Relaxed structures: Fe3NiB2

Shear strain was applied to Fe3NiB2 between [100] and [010]. The strain is the decrease of the right angle between them, in hundredths of a radian. Indices refer to the conventional cell of the ordered crystal (Fmm2). On the tetragonal axes of the simpler crystal in which Fe and Ni aren't told apart, [010] is of the type <110> and [100] is of the type <001>. Only the atoms relaxed in the strained cells.

Fe3NiB2 (Fmm2), +1.2% shear strain between [100] and [010], spin-polarized, relaxed in PBEsol (VASP):
{"group": "C2", "cell": {"a": 4.165, "b": 7.094, "c": 4.067, "beta": 120.11}, "sites": [["B", "2b", 0, 0.2498, 0.5], ["B", "2b", 0, 0.7501, 0.5], ["Fe", "2a", 0, 0.6662, 0], ["Fe", "4c", 0.1649, 0.9998, 0.3281], ["Ni", "2a", 0, 0.3344, 0]]}

Fe3NiB2 (Fmm2), +2.4% shear strain between [100] and [010], spin-polarized, relaxed in PBEsol (VASP):
{"group": "C2", "cell": {"a": 4.165, "b": 7.094, "c": 4.045, "beta": 119.6}, "sites": [["B", "2b", 0, 0.2496, 0.5], ["B", "2b", 0, 0.7504, 0.5], ["Fe", "2a", 0, 0.6661, 0], ["Fe", "4c", 0.1659, 0.9998, 0.3281], ["Ni", "2a", 0, 0.3344, 0]]}

Fe3NiB2 (Fmm2), +3.6% shear strain between [100] and [010], spin-polarized, relaxed in PBEsol (VASP):
{"group": "C2", "cell": {"a": 4.165, "b": 7.094, "c": 4.024, "beta": 119.08}, "sites": [["B", "2b", 0, 0.2494, 0.5], ["B", "2b", 0, 0.7506, 0.5], ["Fe", "2a", 0, 0.6661, 0], ["Fe", "4c", 0.1668, 0.9998, 0.3281], ["Ni", "2a", 0, 0.3343, 0]]}
